Crystal record: Nb2W3Mo6 (C2/m)

The starting structure is a calculated one from the Alexandria database (agm005606170).

How was it computed?
r2SCAN: meta-GGA DFT (VASP), gave the structure
PBEsol: plane-wave DFT (GPAW), relaxed for itself
PET-OMAD-S: machine-learned potential, relaxed for itself
LDA: all-electron DFT (FLEUR), at the r2SCAN geometry

Computing times, on virtual CPUs of a shared Intel Xeon server
Method | k-points | One run
r2SCAN (VASP) | 11×6×6 | not given
r2SCAN (GPAW) | 11×6×6 | 26 min on 8 CPUs
PBEsol (GPAW) | 11×6×6 | 8.6 min on 8 CPUs
LDA (FLEUR) | 11×6×6 | not given
rMS-RPBEl (VASP) | 11×6×6 | not given
PET-OMAD-S | n/a | under 1 s on 1 CPU
One run is the wall time to compute the 11-atom cell from scratch, at fixed geometry with those k-points, plus any analysis of its bands, orbitals and charges, which differs between methods.

The density of states is a broadened average over interpolated bands, and can be 20% or more from the value at the Fermi level itself.

Where are the atoms?
{"space_group": "C2/m (No. 12)", "abc_angstrom": [28.607, 4.501, 2.759], "angles": [90, 93.64, 90], "sites": [["Nb", "4i", 0.547, 0, 0.3639], ["Mo", "4i", 0.0929, 0, 0.7289], ["Mo", "4i", 0.2726, 0, 0.1807], ["Mo", "4i", 0.6381, 0, 0.0859], ["W", "2a", 0, 0, 0], ["W", "4i", 0.1828, 0, 0.4557]]}

What does the calculation predict?
Method | Formation energy (eV/atom) | Volume per atom (Å³) | Bulk modulus (GPa) | Density of states within 0.4 eV of E_F (states/eV per atom)
r2SCAN | −0.041 | 16.12 | n/a | 0.50
PBEsol | −0.043 | 15.75 | n/a | 0.54
PET-OMAD-S | −0.026 | 15.79 | 247 | n/a
LDA | n/a | n/a | n/a | 0.55

It has no band gap in r2SCAN, and the states at the Fermi level are mainly Mo d and W d.

What is known of its stability?
At 0 K, PET-OMAD-S finds no imaginary vibration at the zone centre.